Relaxed structures: Hf3Al2

The outermost plane of Al on both faces of a (100) film of Hf3Al2 was replaced by Ga, In or Sn. The film has 30 atoms in its cell. They relaxed, at the in-plane lattice that an earlier step gave it.

A (100) film of Hf3Al2, about 11 Å thick, relaxed in PBEsol:
30
Lattice="7.4821 0 0 0 6.8593 0 0 0 23.558" pbc="T T F"
Hf 2.16 0 6.688
Al 4.637 1.42 7.007
Hf 2.422 3.43 7.04
Al 4.637 5.439 7.007
Hf 0.055 1.683 8.141
Hf 0.055 5.176 8.141
Al 2.879 1.413 8.978
Al 2.879 5.447 8.978
Hf 4.864 3.43 9.128
Hf 5.313 0 9.478
Hf 1.554 3.43 10.224
Hf 1.132 0 10.613
Al 6.553 2.02 10.882
Al 6.553 4.839 10.882
Hf 3.741 1.654 11.779
Hf 3.741 5.205 11.779
Al 0.929 2.02 12.676
Al 0.929 4.839 12.676
Hf 6.351 0 12.945
Hf 5.928 3.43 13.334
Hf 2.17 0 14.08
Hf 2.618 3.43 14.43
Al 4.603 1.413 14.58
Al 4.603 5.447 14.58
Hf 7.427 1.683 15.417
Hf 7.427 5.176 15.417
Hf 5.06 3.43 16.518
Al 2.845 1.42 16.551
Al 2.845 5.439 16.551
Hf 5.322 0 16.87

A (100) film of Hf3Al2, about 11 Å thick, relaxed in r2SCAN:
30
Lattice="7.4821 0 0 0 6.8593 0 0 0 23.558" pbc="T T F"
Hf 2.17 0 6.625
Hf 2.414 3.43 6.93
Al 4.621 1.432 6.969
Al 4.621 5.427 6.969
Hf 0.044 1.712 8.09
Hf 0.044 5.147 8.09
Al 2.861 1.442 8.928
Al 2.861 5.417 8.928
Hf 4.88 3.43 9.127
Hf 5.278 0 9.437
Hf 1.525 3.43 10.244
Hf 1.149 0 10.587
Al 6.555 1.993 10.875
Al 6.555 4.867 10.875
Hf 3.741 1.669 11.779
Hf 3.741 5.19 11.779
Al 0.927 1.993 12.683
Al 0.927 4.867 12.683
Hf 6.333 0 12.971
Hf 5.957 3.43 13.314
Hf 2.205 0 14.121
Hf 2.602 3.43 14.431
Al 4.621 1.442 14.63
Al 4.621 5.417 14.63
Hf 7.438 1.712 15.468
Hf 7.438 5.147 15.468
Al 2.861 1.432 16.589
Hf 5.068 3.43 16.628
Al 2.861 5.427 16.589
Hf 5.313 0 16.933

A (100) film of Hf3Al2, about 11 Å thick, with Ga for the outermost Al, relaxed in PBEsol:
30
Lattice="7.4821 0 0 0 6.8593 0 0 0 23.1917" pbc="T T F"
Hf 2.231 0 6.506
Ga 4.649 1.417 6.891
Hf 2.469 3.43 6.896
Ga 4.649 5.442 6.891
Hf 0.061 1.649 7.924
Hf 0.061 5.21 7.924
Al 2.874 1.399 8.816
Al 2.874 5.46 8.816
Hf 4.853 3.43 8.953
Hf 5.321 0 9.317
Hf 1.556 3.43 10.022
Hf 1.121 0 10.444
Al 6.557 2.032 10.695
Al 6.557 4.828 10.695
Hf 3.741 1.649 11.596
Hf 3.741 5.211 11.596
Al 0.925 2.032 12.496
Al 0.925 4.828 12.496
Hf 6.361 0 12.748
Hf 5.926 3.43 13.17
Hf 2.161 0 13.874
Hf 2.629 3.43 14.239
Al 4.608 1.399 14.376
Al 4.608 5.46 14.376
Hf 7.421 1.649 15.268
Hf 7.421 5.21 15.268
Ga 2.833 1.417 16.301
Hf 5.013 3.43 16.295
Ga 2.833 5.442 16.301
Hf 5.251 0 16.686

A (100) film of Hf3Al2, about 11 Å thick, with Ga for the outermost Al, relaxed in r2SCAN:
30
Lattice="7.4821 0 0 0 6.8593 0 0 0 23.1917" pbc="T T F"
Hf 2.241 0 6.438
Ga 4.637 1.429 6.85
Hf 2.468 3.43 6.799
Ga 4.637 5.431 6.85
Hf 0.046 1.663 7.863
Hf 0.046 5.196 7.863
Al 2.858 1.419 8.766
Al 2.858 5.44 8.766
Hf 4.858 3.43 8.959
Hf 5.294 0 9.284
Hf 1.54 3.43 10.027
Hf 1.133 0 10.42
Al 6.56 2.013 10.691
Al 6.56 4.846 10.691
Hf 3.741 1.665 11.596
Hf 3.741 5.194 11.596
Al 0.923 2.013 12.501
Al 0.923 4.846 12.501
Hf 6.349 0 12.772
Hf 5.942 3.43 13.164
Hf 2.188 0 13.908
Hf 2.624 3.43 14.233
Al 4.624 1.419 14.426
Al 4.624 5.44 14.426
Hf 7.436 1.663 15.329
Hf 7.436 5.196 15.329
Ga 2.845 1.429 16.342
Ga 2.845 5.431 16.342
Hf 5.015 3.43 16.392
Hf 5.241 0 16.753

A (100) film of Hf3Al2, about 11 Å thick, with In for the outermost Al, relaxed in PBEsol:
30
Lattice="7.4821 0 0 0 6.8593 0 0 0 23.1917" pbc="T T F"
Hf 2.077 0 6.471
In 4.71 1.531 6.605
In 4.71 5.328 6.605
Hf 2.307 3.43 6.868
Hf 0.035 1.652 7.96
Hf 0.035 5.208 7.96
Al 2.864 1.38 8.762
Al 2.864 5.479 8.762
Hf 4.792 3.43 9.029
Hf 5.311 0 9.335
Hf 1.592 3.43 10.016
Hf 1.108 0 10.441
Al 6.557 2.037 10.702
Al 6.557 4.822 10.702
Hf 3.741 1.667 11.596
Hf 3.741 5.192 11.596
Al 0.925 2.037 12.489
Al 0.925 4.822 12.489
Hf 6.374 0 12.751
Hf 5.89 3.43 13.176
Hf 2.171 0 13.856
Hf 2.69 3.43 14.163
Al 4.618 1.38 14.43
Al 4.618 5.479 14.43
Hf 7.447 1.652 15.231
Hf 7.447 5.208 15.231
Hf 5.175 3.43 16.324
In 2.773 1.531 16.587
In 2.773 5.328 16.587
Hf 5.405 0 16.721

A (100) film of Hf3Al2, about 11 Å thick, with In for the outermost Al, relaxed in r2SCAN:
30
Lattice="7.4821 0 0 0 6.8593 0 0 0 23.1917" pbc="T T F"
Hf 2.087 0 6.402
In 4.707 1.541 6.555
In 4.707 5.318 6.555
Hf 2.305 3.43 6.773
Hf 0.03 1.665 7.911
Hf 0.03 5.194 7.911
Al 2.853 1.399 8.713
Al 2.853 5.46 8.713
Hf 4.813 3.43 9.016
Hf 5.283 0 9.298
Hf 1.568 3.43 10.022
Hf 1.125 0 10.419
Al 6.559 2.017 10.697
Al 6.559 4.843 10.697
Hf 3.741 1.687 11.596
Hf 3.741 5.173 11.596
Al 0.923 2.017 12.495
Al 0.923 4.843 12.495
Hf 6.357 0 12.773
Hf 5.915 3.43 13.17
Hf 2.199 0 13.894
Hf 2.669 3.43 14.176
Al 4.63 1.399 14.478
Al 4.63 5.46 14.478
Hf 7.452 1.665 15.28
Hf 7.452 5.194 15.28
Hf 5.177 3.43 16.419
In 2.775 1.541 16.637
In 2.775 5.318 16.637
Hf 5.395 0 16.79

A (100) film of Hf3Al2, about 11 Å thick, with Sn for the outermost Al, relaxed in PBEsol:
30
Lattice="7.4821 0 0 0 6.8593 0 0 0 23.1917" pbc="T T F"
Hf 2.145 0 6.457
Sn 4.747 1.621 6.634
Sn 4.747 5.238 6.634
Hf 2.304 3.43 6.893
Hf 0.027 1.593 7.9
Hf 0.027 5.266 7.9
Al 2.852 1.381 8.756
Al 2.852 5.479 8.756
Hf 4.721 3.43 9.107
Hf 5.285 0 9.364
Hf 1.584 3.43 9.993
Hf 1.109 0 10.456
Al 6.567 2.04 10.688
Al 6.567 4.82 10.688
Hf 3.741 1.668 11.596
Hf 3.741 5.191 11.596
Al 0.915 2.04 12.504
Al 0.915 4.82 12.504
Hf 6.373 0 12.736
Hf 5.898 3.43 13.199
Hf 2.197 0 13.827
Hf 2.761 3.43 14.085
Al 4.63 1.381 14.435
Al 4.63 5.479 14.435
Hf 7.455 1.593 15.292
Hf 7.455 5.266 15.292
Hf 5.178 3.43 16.299
Sn 2.735 1.621 16.558
Sn 2.735 5.238 16.558
Hf 5.337 0 16.734

A (100) film of Hf3Al2, about 11 Å thick, with Sn for the outermost Al, relaxed in r2SCAN:
30
Lattice="7.4821 0 0 0 6.8593 0 0 0 23.1917" pbc="T T F"
Hf 2.166 0 6.392
Sn 4.756 1.621 6.585
Sn 4.756 5.238 6.585
Hf 2.318 3.43 6.827
Hf 0.029 1.599 7.836
Hf 0.029 5.26 7.836
Al 2.847 1.387 8.712
Al 2.847 5.473 8.712
Hf 4.732 3.43 9.085
Hf 5.274 0 9.359
Hf 1.578 3.43 9.978
Hf 1.125 0 10.446
Al 6.571 2.035 10.681
Al 6.571 4.825 10.681
Hf 3.741 1.686 11.596
Hf 3.741 5.173 11.596
Al 0.911 2.035 12.511
Al 0.911 4.825 12.511
Hf 6.357 0 12.746
Hf 5.904 3.43 13.214
Hf 2.208 0 13.833
Hf 2.75 3.43 14.107
Al 4.635 1.387 14.48
Al 4.635 5.473 14.48
Hf 7.453 1.599 15.356
Hf 7.453 5.26 15.356
Hf 5.164 3.43 16.365
Sn 2.726 1.621 16.606
Sn 2.726 5.238 16.606
Hf 5.317 0 16.8
